Relaxed structures: Fe3CoAl4

Hydrostatic pressure was applied to Fe3CoAl4. The atoms and the lattice relaxed at each pressure.

Fe3CoAl4 (P4/mmm), at 2 GPa, spin-polarized, relaxed in PBEsol (VASP):
{"group": "P4/mmm", "cell": {"a": 2.828, "c": 11.33}, "sites": [["Al", "2h", 0.5, 0.5, 0.1254], ["Al", "2h", 0.5, 0.5, 0.3749], ["Co", "1b", 0, 0, 0.5], ["Fe", "1a", 0, 0, 0], ["Fe", "2g", 0, 0, 0.25]]}

Fe3CoAl4 (P4/mmm), at 4 GPa, spin-polarized, relaxed in PBEsol (VASP):
{"group": "P4/mmm", "cell": {"a": 2.819, "c": 11.293}, "sites": [["Al", "2h", 0.5, 0.5, 0.1254], ["Al", "2h", 0.5, 0.5, 0.3749], ["Co", "1b", 0, 0, 0.5], ["Fe", "1a", 0, 0, 0], ["Fe", "2g", 0, 0, 0.25]]}

Fe3CoAl4 (P4/mmm), at 8 GPa, spin-polarized, relaxed in PBEsol (VASP):
{"group": "P4/mmm", "cell": {"a": 2.802, "c": 11.224}, "sites": [["Al", "2h", 0.5, 0.5, 0.1254], ["Al", "2h", 0.5, 0.5, 0.3749], ["Co", "1b", 0, 0, 0.5], ["Fe", "1a", 0, 0, 0], ["Fe", "2g", 0, 0, 0.2501]]}
